Relaxed structures: TlCl

In TlCl, one Cl atom in 12 was replaced by Se, Br or Te. All runs used one cell of 24 atoms, in which the atoms and the lattice relaxed.

TlCl (Cmcm), relaxed in r2SCAN (VASP):
{"group": "Cmcm", "cell": {"a": 4.229, "b": 12.119, "c": 4.779}, "sites": [["Cl", "4c", 0, 0.1405, 0.75], ["Tl", "4c", 0, 0.3864, 0.75]]}

Se substituting for Cl in TlCl (Cmcm), 1 in 12, spin-polarized, relaxed in r2SCAN (VASP):
{"group": "Imm2", "cell": {"a": 9.496, "b": 12.67, "c": 12.194}, "sites": [["Cl", "2b", 0, 0.5, 0.2665], ["Cl", "4c", 0.2475, 0.5, 0.9788], ["Cl", "4d", 0, 0.1695, 0.2622], ["Cl", "4d", 0, 0.3306, 0.766], ["Cl", "8e", 0.2493, 0.3322, 0.4862], ["Se", "2a", 0, 0, 0.7531], ["Tl", "2a", 0, 0, 0.0066], ["Tl", "2b", 0, 0.5, 0.5115], ["Tl", "4c", 0.2469, 0, 0.2353], ["Tl", "4d", 0, 0.1639, 0.5108], ["Tl", "4d", 0, 0.3348, 0.0161], ["Tl", "8e", 0.244, 0.1661, 0.7447]]}

Se substituting for Cl in TlCl (Cmcm), 1 in 12, spin-polarized, relaxed in PBEsol (Quantum ESPRESSO):
{"group": "Imm2", "cell": {"a": 9.297, "b": 12.481, "c": 11.887}, "sites": [["Cl", "2b", 0, 0.5, 0.2653], ["Cl", "4c", 0.2473, 0.5, 0.9804], ["Cl", "4d", 0, 0.167, 0.2611], ["Cl", "4d", 0, 0.3308, 0.7646], ["Cl", "8e", 0.2491, 0.3322, 0.4882], ["Se", "2a", 0, 0, 0.7494], ["Tl", "2a", 0, 0, 0.0022], ["Tl", "2b", 0, 0.5, 0.5161], ["Tl", "4c", 0.2452, 0, 0.2331], ["Tl", "4d", 0, 0.1631, 0.5128], ["Tl", "4d", 0, 0.3346, 0.0182], ["Tl", "8e", 0.2446, 0.1642, 0.7434]]}

Br substituting for Cl in TlCl (Cmcm), 1 in 12, relaxed in r2SCAN (VASP):
{"group": "Imm2", "cell": {"a": 9.588, "b": 12.738, "c": 12.156}, "sites": [["Br", "2a", 0, 0, 0.7615], ["Cl", "2b", 0, 0.5, 0.2654], ["Cl", "4c", 0.2484, 0.5, 0.9844], ["Cl", "4d", 0, 0.1623, 0.2665], ["Cl", "4d", 0, 0.3326, 0.7647], ["Cl", "8e", 0.2497, 0.3335, 0.4843], ["Tl", "2a", 0, 0, 0.0172], ["Tl", "2b", 0, 0.5, 0.5106], ["Tl", "4c", 0.2473, 0.5, 0.7397], ["Tl", "4d", 0, 0.1664, 0.5126], ["Tl", "4d", 0, 0.3328, 0.0088], ["Tl", "8e", 0.2436, 0.3294, 0.2386]]}

Br substituting for Cl in TlCl (Cmcm), 1 in 12, relaxed in PBEsol (Quantum ESPRESSO):
{"group": "Imm2", "cell": {"a": 9.363, "b": 12.593, "c": 11.886}, "sites": [["Br", "2a", 0, 0, 0.7606], ["Cl", "2b", 0, 0.5, 0.2646], ["Cl", "4c", 0.2484, 0.5, 0.9854], ["Cl", "4d", 0, 0.1622, 0.2658], ["Cl", "4d", 0, 0.3323, 0.7637], ["Cl", "8e", 0.2498, 0.3335, 0.4851], ["Tl", "2a", 0, 0, 0.0188], ["Tl", "2b", 0, 0.5, 0.5124], ["Tl", "4c", 0.2472, 0.5, 0.738], ["Tl", "4d", 0, 0.1664, 0.5145], ["Tl", "4d", 0, 0.333, 0.0105], ["Tl", "8e", 0.2435, 0.3294, 0.2368]]}

Te substituting for Cl in TlCl (Cmcm), 1 in 12, spin-polarized, relaxed in r2SCAN (VASP):
{"group": "Imm2", "cell": {"a": 9.495, "b": 12.847, "c": 12.3}, "sites": [["Cl", "2b", 0, 0.5, 0.2668], ["Cl", "4c", 0.2463, 0.5, 0.9773], ["Cl", "4d", 0, 0.1629, 0.2632], ["Cl", "4d", 0, 0.3313, 0.7665], ["Cl", "8e", 0.2492, 0.3323, 0.4859], ["Te", "2a", 0, 0, 0.7509], ["Tl", "2a", 0, 0, 0.0153], ["Tl", "2b", 0, 0.5, 0.5089], ["Tl", "4c", 0.2483, 0.5, 0.7365], ["Tl", "4d", 0, 0.1648, 0.5111], ["Tl", "4d", 0, 0.3351, 0.0118], ["Tl", "8e", 0.2459, 0.3259, 0.2455]]}

Te substituting for Cl in TlCl (Cmcm), 1 in 12, spin-polarized, relaxed in PBEsol (Quantum ESPRESSO):
{"group": "Imm2", "cell": {"a": 9.366, "b": 12.568, "c": 11.906}, "sites": [["Cl", "2a", 0, 0, 0.9847], ["Cl", "4c", 0.2464, 0, 0.2689], ["Cl", "4d", 0, 0.1697, 0.4864], ["Cl", "4d", 0, 0.3403, 0.9887], ["Cl", "8e", 0.2493, 0.1674, 0.761], ["Te", "2b", 0, 0.5, 0.5028], ["Tl", "2a", 0, 0, 0.7355], ["Tl", "2b", 0, 0.5, 0.238], ["Tl", "4c", 0.2489, 0, 0.5155], ["Tl", "4d", 0, 0.1654, 0.2365], ["Tl", "4d", 0, 0.3351, 0.7371], ["Tl", "8e", 0.2438, 0.1715, 0.0072]]}
